Relaxed structures: YLu2Sc3Pd6

In YLu2Sc3Pd6, a fraction x of the Lu atoms was replaced by In. Every composition used one cell of 12 atoms with 2 of these sites, and the atoms and the lattice relaxed.

YLu2Sc3Pd6 (Immm), relaxed in optPBE-vdW (VASP):
{"group": "Immm", "cell": {"a": 4.812, "b": 6.777, "c": 14.436}, "sites": [["Lu", "4j", 0, 0.5, 0.1666], ["Pd", "4g", 0, 0.2553, 0], ["Pd", "8l", 0, 0.2476, 0.3313], ["Sc", "2c", 0, 0, 0.5], ["Sc", "4i", 0, 0, 0.1676], ["Y", "2b", 0, 0.5, 0.5]]}

YLu2Sc3Pd6 (Immm), relaxed in r2SCAN+D3(BJ)-ATM (our DFT code):
{"group": "Immm", "cell": {"a": 4.755, "b": 6.714, "c": 14.267}, "sites": [["Lu", "4j", 0, 0.5, 0.1667], ["Pd", "4g", 0, 0.2567, 0], ["Pd", "8l", 0, 0.2469, 0.3309], ["Sc", "2c", 0, 0, 0.5], ["Sc", "4i", 0, 0, 0.1675], ["Y", "2b", 0, 0.5, 0.5]]}

YLuInSc3Pd6 (Imm2), relaxed in PBEsol (our DFT code):
{"group": "Imm2", "cell": {"a": 4.679, "b": 6.662, "c": 14.04}, "sites": [["In", "2a", 0, 0, 0.0003], ["Lu", "2a", 0, 0, 0.669], ["Pd", "4d", 0, 0.24, 0.5014], ["Pd", "4d", 0, 0.2458, 0.8337], ["Pd", "4d", 0, 0.2539, 0.1652], ["Sc", "2b", 0, 0.5, 0.0006], ["Sc", "2b", 0, 0.5, 0.34], ["Sc", "2b", 0, 0.5, 0.659], ["Y", "2a", 0, 0, 0.3306]]}

YLuInSc3Pd6 (Imm2), relaxed in optPBE-vdW (VASP):
{"group": "Imm2", "cell": {"a": 4.759, "b": 6.783, "c": 14.274}, "sites": [["In", "2a", 0, 0, 0.0002], ["Lu", "2a", 0, 0, 0.6692], ["Pd", "4d", 0, 0.2377, 0.5014], ["Pd", "4d", 0, 0.248, 0.8324], ["Pd", "4d", 0, 0.2556, 0.1665], ["Sc", "2b", 0, 0.5, 0.0007], ["Sc", "2b", 0, 0.5, 0.3405], ["Sc", "2b", 0, 0.5, 0.6585], ["Y", "2a", 0, 0, 0.3304]]}

YLuInSc3Pd6 (Imm2), relaxed in r2SCAN+D3(BJ)-ATM (our DFT code):
{"group": "Imm2", "cell": {"a": 4.702, "b": 6.699, "c": 14.094}, "sites": [["In", "2a", 0, 0, 0.0004], ["Lu", "2a", 0, 0, 0.6695], ["Pd", "4d", 0, 0.2393, 0.5016], ["Pd", "4d", 0, 0.2451, 0.8337], ["Pd", "4d", 0, 0.2542, 0.165], ["Sc", "2b", 0, 0.5, 0.0006], ["Sc", "2b", 0, 0.5, 0.3408], ["Sc", "2b", 0, 0.5, 0.6582], ["Y", "2a", 0, 0, 0.33]]}

YLuInSc3Pd6 (Imm2), relaxed in HSE06 (our DFT code):
{"group": "Imm2", "cell": {"a": 4.732, "b": 6.754, "c": 14.167}, "sites": [["In", "2b", 0, 0.5, 0], ["Lu", "2b", 0, 0.5, 0.6693], ["Pd", "4d", 0, 0.248, 0.1653], ["Pd", "4d", 0, 0.2539, 0.8339], ["Pd", "4d", 0, 0.2606, 0.501], ["Sc", "2a", 0, 0, 0.0009], ["Sc", "2a", 0, 0, 0.3404], ["Sc", "2a", 0, 0, 0.6584], ["Y", "2b", 0, 0.5, 0.3305]]}

YIn2Sc3Pd6 (Immm), relaxed in PBEsol (our DFT code):
{"group": "Immm", "cell": {"a": 4.672, "b": 6.509, "c": 13.985}, "sites": [["In", "4j", 0, 0.5, 0.164], ["Pd", "4g", 0, 0.2467, 0], ["Pd", "8l", 0, 0.255, 0.3355], ["Sc", "2c", 0, 0, 0.5], ["Sc", "4i", 0, 0, 0.1758], ["Y", "2b", 0, 0.5, 0.5]]}

YIn2Sc3Pd6 (Immm), relaxed in optPBE-vdW (VASP):
{"group": "Immm", "cell": {"a": 4.751, "b": 6.647, "c": 14.21}, "sites": [["In", "4j", 0, 0.5, 0.1637], ["Pd", "4g", 0, 0.2452, 0], ["Pd", "8l", 0, 0.2555, 0.3358], ["Sc", "2c", 0, 0, 0.5], ["Sc", "4i", 0, 0, 0.1757], ["Y", "2b", 0, 0.5, 0.5]]}

YIn2Sc3Pd6 (Immm), relaxed in r2SCAN+D3(BJ)-ATM (our DFT code):
{"group": "Immm", "cell": {"a": 4.689, "b": 6.56, "c": 14.022}, "sites": [["In", "4j", 0, 0.5, 0.1637], ["Pd", "4g", 0, 0.247, 0], ["Pd", "8l", 0, 0.2551, 0.3355], ["Sc", "2c", 0, 0, 0.5], ["Sc", "4i", 0, 0, 0.1763], ["Y", "2b", 0, 0.5, 0.5]]}
